Tetragonal Ta3Mg from first principles

Ta3Mg was built from Ta3In (P4/mmm) by replacing In by Mg.

Structure relaxed by r2SCAN in our DFT code. Relaxed separately: the hybrid HSE06 (our DFT code), PBEsol (our DFT code) and the machine-learned potential PET-OMAD-S.

Computing times, on virtual CPUs of a shared AMD EPYC server
Method | k-points | One run
r2SCAN (our DFT code) | 10×10×6 | 21 s on 1 CPU
r2SCAN (VASP) | 10×10×6 | not given
PBEsol (our DFT code) | 10×10×6 | 30 s on 1 CPU
r2SCAN+SOC (our DFT code) | 10×10×6 | 53 s on 1 CPU
HSE06 (our DFT code) | 8×8×5 | 35 s on 2 CPUs
HISS (our DFT code) | 8×8×5 | 38 s on 2 CPUs
PET-OMAD-S | n/a | under 1 s on 1 CPU
One run is the wall time to compute the 4-atom cell from scratch, at fixed geometry with those k-points, plus any analysis of its bands, orbitals and charges, which differs between methods.

The Fermi velocity is from interpolated bands, which at times puts it 10 to 20% too low. HSE06 tends to make a metal's bands too wide and its moments too large, so a GGA is often nearer to measurement. The density of states is a broadened average over interpolated bands, and can be 20% or more from the value at the Fermi level itself.

The crystal is tetragonal, P4/mmm (No. 123), with a = 3.382 Å, c = 6.489 Å. Its sites are Mg 1b (0, 0, 1/2); Ta 1a (0, 0, 0), 2h (1/2, 1/2, 0.227).

Formation energy (eV/atom): r2SCAN gives 0.233, HSE06 gives 0.217, PBEsol gives 0.242, PET-OMAD-S gives 0.229
Volume per atom (Å³): r2SCAN gives 18.55, HSE06 gives 18.68, PBEsol gives 18.20, PET-OMAD-S gives 18.23
Bulk modulus (GPa): HSE06 gives 113, PBEsol gives 126, PET-OMAD-S gives 115
Density of states at E_F (states/eV per atom): r2SCAN gives 0.73, HSE06 gives 0.63, PBEsol gives 0.75
Shear modulus (GPa): HSE06 gives 65, PBEsol gives 67, PET-OMAD-S gives 53
Debye temperature from elasticity (K): HSE06 gives 283, PBEsol gives 287, PET-OMAD-S gives 257
Highest phonon at Γ (cm⁻¹): r2SCAN gives 284, HSE06 gives 279, PBEsol gives 284, PET-OMAD-S gives 275
Mean Fermi velocity (10⁵ m/s): r2SCAN gives 4.0, HSE06 gives 4.5, PBEsol gives 4.0

It has no band gap in r2SCAN, and the states at the Fermi level are mainly Ta d. It has none in HSE06 or HISS either.

At 0 K, r2SCAN finds no imaginary vibration at the zone centre. In r2SCAN it is unstable against its elements.